Relaxed structures: Ba4Ti2PtO10

One point defect at a time was put into Ba4Ti2PtO10: O vacancy (next to 2 Ti); Ti vacancy; H interstitial. The perfect cell has 34 atoms. Its lattice was held, and the atoms relaxed.

Ba4Ti2PtO10 (Cmce), relaxed in PBEsol:
{"group": "Cmce", "cell": {"a": 5.743, "b": 13.265, "c": 13.046}, "sites": [["Ba", "8f", 0, 0.0293, 0.6411], ["Ba", "8f", 0, 0.2341, 0.8948], ["O", "8e", 0.25, 0.1235, 0.25], ["O", "8f", 0, 0.0355, 0.8485], ["O", "8f", 0, 0.2281, 0.6499], ["O", "16g", 0.2266, 0.1104, 0.0376], ["Pt", "4a", 0, 0, 0], ["Ti", "8f", 0, 0.1375, 0.1551]]}

A neutral O vacancy (next to 2 Ti) in Ba4Ti2PtO10 (Cmce), 34-atom cell, spin-polarized, relaxed in PBEsol:
{"group": "C2", "cell": {"a": 5.743, "b": 13.265, "c": 13.046, "beta": 90.0}, "sites": [["Ba", "4c", 0.2404, 0.7161, 0.1126], ["Ba", "4c", 0.2456, 0.4837, 0.3615], ["Ba", "4c", 0.2467, 0.7787, 0.3907], ["Ba", "4c", 0.2495, 0.517, 0.8581], ["O", "2a", 0, 0.8727, 0], ["O", "2b", 0, 0.1263, 0.5], ["O", "2b", 0, 0.6267, 0.5], ["O", "4c", 0.0098, 0.3613, 0.2096], ["O", "4c", 0.0152, 0.1386, 0.2855], ["O", "4c", 0.0299, 0.6412, 0.7152], ["O", "4c", 0.032, 0.8632, 0.7867], ["O", "4c", 0.2083, 0.5178, 0.0819], ["O", "4c", 0.2272, 0.2222, 0.0924], ["O", "4c", 0.2457, 0.284, 0.4018], ["O", "4c", 0.2497, 0.4778, 0.5978], ["Pt", "4c", 0.2383, 0.2512, 0.2486], ["Ti", "4c", 0.2445, 0.8845, 0.9033], ["Ti", "4c", 0.2483, 0.1131, 0.4049]]}

A neutral Ti vacancy in Ba4Ti2PtO10 (Cmce), 34-atom cell, spin-polarized, relaxed in PBEsol:
33
Lattice="-5.7427 0 0 -2.8714 6.6325 0 0 0 -13.0456" pbc="T T T"
Pt -2.871 6.56 -12.976
O -7.223 5.266 -12.699
O -4.262 5.266 -12.699
Ba -5.743 3.32 -11.53
Ba -2.871 0.345 -11.207
O -5.743 0.66 -11.204
O -2.871 2.77 -11.099
O -7.114 5.084 -9.718
O -4.372 5.084 -9.718
Ti -5.743 4.801 -8.581
Ba -5.743 0.303 -8.525
O -5.743 2.988 -8.479
O -2.871 0.569 -8.399
Ba -2.871 3.226 -8.427
O -7.049 5.241 -6.963
O -4.436 5.241 -6.963
Pt -2.871 0.04 -6.509
O -4.154 1.468 -5.974
O -1.588 1.468 -5.974
Ba -5.743 3.476 -5.354
Ba -2.871 6.223 -4.707
O -5.743 6.121 -4.61
O -2.871 3.642 -4.462
Ti -2.871 1.895 -4.448
O -4.312 1.583 -3.234
O -1.431 1.583 -3.234
Ti -5.743 1.797 -2.008
O -2.871 6.099 -1.871
Ba -5.743 6.167 -1.874
O -5.743 3.545 -1.809
Ba -2.871 3.427 -1.059
O -4.44 1.343 -0.482
O -1.302 1.343 -0.482

A neutral H interstitial in Ba4Ti2PtO10 (Cmce), 34-atom cell, spin-polarized, relaxed in PBEsol:
35
Lattice="-5.7427 0 0 -2.8714 6.6325 0 0 0 -13.0456" pbc="T T T"
Pt -5.732 0.063 -12.996
O -7.279 5.243 -12.542
O -4.131 5.203 -12.472
Ba -5.71 3.128 -11.603
Ba -2.813 0.41 -11.18
O -5.672 0.488 -11.011
O -2.787 3.063 -11.028
Ti -2.808 4.857 -10.994
O -7.031 5.015 -9.797
O -4.132 5.023 -9.663
O -5.669 2.983 -8.651
O -2.728 0.359 -8.462
Ti -5.674 4.777 -8.539
Ba -5.625 0.356 -8.277
Ba -2.742 2.961 -8.098
O -6.847 5.063 -7.016
O -4.07 4.896 -6.911
Pt -2.822 0.013 -6.454
H -3.672 4.452 -6.097
O -1.618 1.578 -5.956
O -4.298 1.669 -5.947
Ba -5.902 3.635 -4.963
O -2.997 3.775 -4.635
Ti -3.004 1.949 -4.549
O -5.801 6.308 -4.451
Ba -2.91 6.47 -4.542
O -4.365 1.788 -3.195
O -1.508 1.833 -3.197
Ti -5.811 1.952 -1.96
O -5.78 3.729 -1.854
O -2.917 6.266 -1.934
Ba -5.773 6.374 -1.806
Ba -2.91 3.612 -1.344
O -4.46 1.545 -0.444
O -1.312 1.525 -0.411
